Relaxed structures: Mn2IrO4

In Mn2IrO4, every Mn atom was replaced by Mg, Sr, Cd or Ba. Each began in the structure of Mn2IrO4, and the atoms and the lattice relaxed within its symmetry.

Mn2IrO4 (P2/m), spin-polarized, relaxed in HSE06:
{"group": "P2/m", "cell": {"a": 5.11, "b": 3.013, "c": 5.42, "beta": 109.71}, "sites": [["Ir", "1c", 0, 0, 0.5], ["Mn", "1d", 0.5, 0, 0], ["Mn", "1h", 0.5, 0.5, 0.5], ["O", "2m", 0.2853, 0, 0.3019], ["O", "2n", 0.2355, 0.5, 0.7375]]}

Mg2IrO4 (P2/m), spin-polarized, relaxed in PBEsol (doubtful):
{"group": "P2/m", "cell": {"a": 4.888, "b": 3.119, "c": 5.035, "beta": 106.43}, "sites": [["Ir", "1c", 0, 0, 0.5], ["Mg", "1d", 0.5, 0, 0], ["Mg", "1h", 0.5, 0.5, 0.5], ["O", "2m", 0.2799, 0, 0.278], ["O", "2n", 0.2209, 0.5, 0.7269]]}

Mg2IrO4 (P2/m), spin-polarized, relaxed in HSE06:
{"group": "P2/m", "cell": {"a": 4.921, "b": 3.096, "c": 5.03, "beta": 105.85}, "sites": [["Ir", "1c", 0, 0, 0.5], ["Mg", "1d", 0.5, 0, 0], ["Mg", "1h", 0.5, 0.5, 0.5], ["O", "2m", 0.2782, 0, 0.283], ["O", "2n", 0.2267, 0.5, 0.7286]]}

Sr2IrO4 (P2/m), spin-polarized, relaxed in PBEsol:
{"group": "P2/m", "cell": {"a": 5.866, "b": 3.325, "c": 5.92, "beta": 90.7}, "sites": [["Ir", "1g", 0.5, 0, 0.5], ["O", "2m", 0.306, 0, 0.7738], ["O", "2n", 0.3155, 0.5, 0.3881], ["Sr", "1c", 0, 0, 0.5], ["Sr", "1e", 0.5, 0.5, 0]]}

Sr2IrO4 (P2/m), spin-polarized, relaxed in HSE06:
{"group": "P2/m", "cell": {"a": 5.896, "b": 3.314, "c": 5.994, "beta": 90.83}, "sites": [["Ir", "1g", 0.5, 0, 0.5], ["O", "2m", 0.3094, 0, 0.7684], ["O", "2n", 0.3156, 0.5, 0.3856], ["Sr", "1c", 0, 0, 0.5], ["Sr", "1e", 0.5, 0.5, 0]]}

Ba2IrO4 (P2/m), spin-polarized, relaxed in r2SCAN:
{"group": "P2/m", "cell": {"a": 6.226, "b": 3.41, "c": 6.36, "beta": 90.68}, "sites": [["Ba", "1c", 0, 0, 0.5], ["Ba", "1e", 0.5, 0.5, 0], ["Ir", "1g", 0.5, 0, 0.5], ["O", "2m", 0.3129, 0, 0.2427], ["O", "2n", 0.3301, 0.5, 0.6053]]}

Ba2IrO4 (P2/m), spin-polarized, relaxed in PBEsol:
{"group": "P2/m", "cell": {"a": 6.163, "b": 3.388, "c": 6.281, "beta": 90.22}, "sites": [["Ba", "1c", 0, 0, 0.5], ["Ba", "1e", 0.5, 0.5, 0], ["Ir", "1g", 0.5, 0, 0.5], ["O", "2m", 0.3111, 0, 0.2404], ["O", "2n", 0.3307, 0.5, 0.6049]]}

Ba2IrO4 (P2/m), spin-polarized, relaxed in HSE06:
{"group": "P2/m", "cell": {"a": 6.205, "b": 3.387, "c": 6.36, "beta": 90.32}, "sites": [["Ba", "1c", 0, 0, 0.5], ["Ba", "1e", 0.5, 0.5, 0], ["Ir", "1g", 0.5, 0, 0.5], ["O", "2m", 0.3148, 0, 0.2453], ["O", "2n", 0.3301, 0.5, 0.6067]]}

Cd2IrO4 (P2/m), held on the lattice of Mn2IrO4, spin-polarized, relaxed in r2SCAN:
{"group": "P2/m", "cell": {"a": 5.068, "b": 3.038, "c": 5.367, "beta": 109.44}, "sites": [["Cd", "1d", 0.5, 0, 0], ["Cd", "1h", 0.5, 0.5, 0.5], ["Ir", "1c", 0, 0, 0.5], ["O", "2m", 0.226, 0, 0.2588], ["O", "2n", 0.2037, 0.5, 0.7367]]}

Cd2IrO4 (P2/m), held on the lattice of Mn2IrO4, spin-polarized, relaxed in PBEsol:
{"group": "P2/m", "cell": {"a": 4.967, "b": 3.037, "c": 5.296, "beta": 109.12}, "sites": [["Cd", "1d", 0.5, 0, 0], ["Cd", "1h", 0.5, 0.5, 0.5], ["Ir", "1c", 0, 0, 0.5], ["O", "2m", 0.227, 0, 0.253], ["O", "2n", 0.1941, 0.5, 0.7402]]}

Cd2IrO4 (P2/m), held on the lattice of Mn2IrO4, spin-polarized, relaxed in HSE06:
{"group": "P2/m", "cell": {"a": 5.11, "b": 3.014, "c": 5.42, "beta": 109.66}, "sites": [["Cd", "1d", 0.5, 0, 0], ["Cd", "1h", 0.5, 0.5, 0.5], ["Ir", "1c", 0, 0, 0.5], ["O", "2m", 0.2225, 0, 0.2639], ["O", "2n", 0.2072, 0.5, 0.7327]]}
